Relaxed structures: MnFe

In MnFe, a fraction x of the Fe atoms was replaced by Ni. Every composition used one cell of 8 atoms with 4 of these sites, and the atoms and the lattice relaxed.

MnFe (Pmmn), relaxed in PBEsol (our DFT code):
{"group": "Pmmn", "origin": 2, "cell": {"a": 2.445, "b": 3.882, "c": 4.234}, "sites": [["Fe", "2b", 0.25, 0.75, 0.5816], ["Mn", "2a", 0.25, 0.25, 0.9133]]}

MnFe (Pmmn), relaxed in LDA (VASP):
{"group": "Pmmn", "origin": 2, "cell": {"a": 2.424, "b": 3.845, "c": 4.201}, "sites": [["Fe", "2b", 0.25, 0.75, 0.5817], ["Mn", "2a", 0.25, 0.25, 0.9132]]}

MnFe (Pmmn), relaxed in r2SCAN-L (VASP):
{"group": "Pmmn", "origin": 2, "cell": {"a": 2.463, "b": 3.913, "c": 4.265}, "sites": [["Fe", "2b", 0.25, 0.75, 0.5813], ["Mn", "2a", 0.25, 0.25, 0.9132]]}

MnFe (Pmmn), relaxed in r2SCAN (our DFT code):
{"group": "Pmmn", "origin": 2, "cell": {"a": 2.451, "b": 3.89, "c": 4.243}, "sites": [["Fe", "2b", 0.25, 0.75, 0.5812], ["Mn", "2a", 0.25, 0.25, 0.9133]]}

MnFe (Pmmn), relaxed in HSE06 (our DFT code):
{"group": "Pmmn", "origin": 2, "cell": {"a": 2.438, "b": 3.837, "c": 4.204}, "sites": [["Fe", "2b", 0.25, 0.75, 0.58], ["Mn", "2a", 0.25, 0.25, 0.9156]]}

Mn4Fe3Ni (Fmm2), relaxed in r2SCAN (our DFT code):
{"group": "Fmm2", "cell": {"a": 4.895, "b": 7.783, "c": 8.54}, "sites": [["Fe", "4a", 0, 0, 0.0386], ["Fe", "8b", 0.25, 0.25, 0.4592], ["Mn", "8c", 0, 0.2459, 0.2059], ["Mn", "8d", 0.2473, 0, 0.7952], ["Ni", "4a", 0, 0, 0.5408]]}

Mn2FeNi (Pmm2), relaxed in PBEsol (our DFT code):
{"group": "Pmm2", "cell": {"a": 2.449, "b": 3.885, "c": 4.267}, "sites": [["Fe", "1a", 0, 0, 0.5831], ["Mn", "1b", 0, 0.5, 0.911], ["Mn", "1c", 0.5, 0, 0.0869], ["Ni", "1d", 0.5, 0.5, 0.419]]}

Mn2FeNi (Pmm2), relaxed in LDA (VASP):
{"group": "Pmm2", "cell": {"a": 2.426, "b": 3.848, "c": 4.232}, "sites": [["Fe", "1a", 0, 0, 0.5834], ["Mn", "1b", 0, 0.5, 0.9108], ["Mn", "1c", 0.5, 0, 0.0872], ["Ni", "1d", 0.5, 0.5, 0.4186]]}

Mn2FeNi (Pmm2), relaxed in r2SCAN-L (VASP):
{"group": "Pmm2", "cell": {"a": 2.467, "b": 3.917, "c": 4.303}, "sites": [["Fe", "1c", 0.5, 0, 0.5832], ["Mn", "1a", 0, 0, 0.0877], ["Mn", "1d", 0.5, 0.5, 0.9103], ["Ni", "1b", 0, 0.5, 0.4188]]}

Mn2FeNi (Pmm2), relaxed in HSE06 (our DFT code):
{"group": "Pmm2", "cell": {"a": 2.44, "b": 3.856, "c": 4.258}, "sites": [["Fe", "1c", 0.5, 0, 0.5871], ["Mn", "1a", 0, 0, 0.0889], ["Mn", "1d", 0.5, 0.5, 0.9054], ["Ni", "1b", 0, 0.5, 0.4186]]}

MnNi (Pmmn), relaxed in PBEsol (our DFT code):
{"group": "Pmmn", "origin": 2, "cell": {"a": 2.443, "b": 3.898, "c": 4.314}, "sites": [["Mn", "2a", 0.25, 0.25, 0.9151], ["Ni", "2b", 0.25, 0.75, 0.5823]]}

MnNi (Pmmn), relaxed in r2SCAN (our DFT code):
{"group": "Pmmn", "origin": 2, "cell": {"a": 2.443, "b": 3.905, "c": 4.336}, "sites": [["Mn", "2a", 0.25, 0.25, 0.9138], ["Ni", "2b", 0.25, 0.75, 0.5823]]}

MnNi (Pmmn), relaxed in HSE06 (our DFT code):
{"group": "Pmmn", "origin": 2, "cell": {"a": 2.44, "b": 3.852, "c": 4.333}, "sites": [["Mn", "2a", 0.25, 0.25, 0.9115], ["Ni", "2b", 0.25, 0.75, 0.5829]]}
